Relaxed structures: CsRbCa2P2

In CsRbCa2P2, every P atom was replaced by As or Sb. Each began in the structure of CsRbCa2P2, and the atoms and the lattice relaxed within its symmetry.

CsRbCa2P2 (P4mm), relaxed in LDA (VASP):
{"group": "P4mm", "cell": {"a": 4.942, "c": 7.689}, "sites": [["Ca", "2c", 0, 0.5, 0.624], ["Cs", "1a", 0, 0, 0.9995], ["P", "1a", 0, 0, 0.4443], ["P", "1b", 0.5, 0.5, 0.8052], ["Rb", "1b", 0.5, 0.5, 0.2505]]}

CsRbCa2P2 (P4mm), relaxed in PBE0 (VASP):
{"group": "P4mm", "cell": {"a": 5.071, "c": 7.928}, "sites": [["Ca", "2c", 0, 0.5, 0.6238], ["Cs", "1a", 0, 0, 0], ["P", "1a", 0, 0, 0.4474], ["P", "1b", 0.5, 0.5, 0.8014], ["Rb", "1b", 0.5, 0.5, 0.2513]]}

CsRbCa2As2 (P4mm), relaxed in LDA (VASP):
{"group": "P4mm", "cell": {"a": 5.039, "c": 7.874}, "sites": [["As", "1a", 0, 0, 0.4407], ["As", "1b", 0.5, 0.5, 0.8089], ["Ca", "2c", 0, 0.5, 0.6239], ["Cs", "1a", 0, 0, 0.9971], ["Rb", "1b", 0.5, 0.5, 0.253]]}

CsRbCa2As2 (P4mm), relaxed in PBE0 (VASP):
{"group": "P4mm", "cell": {"a": 5.173, "c": 8.136}, "sites": [["As", "1a", 0, 0, 0.4434], ["As", "1b", 0.5, 0.5, 0.8053], ["Ca", "2c", 0, 0.5, 0.6237], ["Cs", "1a", 0, 0, 0.9975], ["Rb", "1b", 0.5, 0.5, 0.2539]]}

CsRbCa2Sb2 (P4mm), relaxed in LDA (VASP):
{"group": "P4mm", "cell": {"a": 5.279, "c": 8.384}, "sites": [["Ca", "2c", 0, 0.5, 0.6239], ["Cs", "1a", 0, 0, 0.9888], ["Rb", "1b", 0.5, 0.5, 0.2616], ["Sb", "1a", 0, 0, 0.4304], ["Sb", "1b", 0.5, 0.5, 0.8188]]}

CsRbCa2Sb2 (P4mm), relaxed in PBE0 (VASP):
{"group": "P4mm", "cell": {"a": 5.421, "c": 8.684}, "sites": [["Ca", "2c", 0, 0.5, 0.6237], ["Cs", "1a", 0, 0, 0.9899], ["Rb", "1b", 0.5, 0.5, 0.2616], ["Sb", "1a", 0, 0, 0.4332], ["Sb", "1b", 0.5, 0.5, 0.8153]]}

CsRbCa2As2 (P4mm), held on the lattice of CsRbCa2P2, relaxed in LDA (VASP):
{"group": "P4mm", "cell": {"a": 4.942, "c": 7.689}, "sites": [["As", "1a", 0, 0, 0.4353], ["As", "1b", 0.5, 0.5, 0.8146], ["Ca", "2c", 0, 0.5, 0.6241], ["Cs", "1a", 0, 0, 0.9968], ["Rb", "1b", 0.5, 0.5, 0.2526]]}

CsRbCa2As2 (P4mm), held on the lattice of CsRbCa2P2, relaxed in PBE0 (VASP):
{"group": "P4mm", "cell": {"a": 5.071, "c": 7.927}, "sites": [["As", "1a", 0, 0, 0.4381], ["As", "1b", 0.5, 0.5, 0.8114], ["Ca", "2c", 0, 0.5, 0.624], ["Cs", "1a", 0, 0, 0.998], ["Rb", "1b", 0.5, 0.5, 0.2521]]}
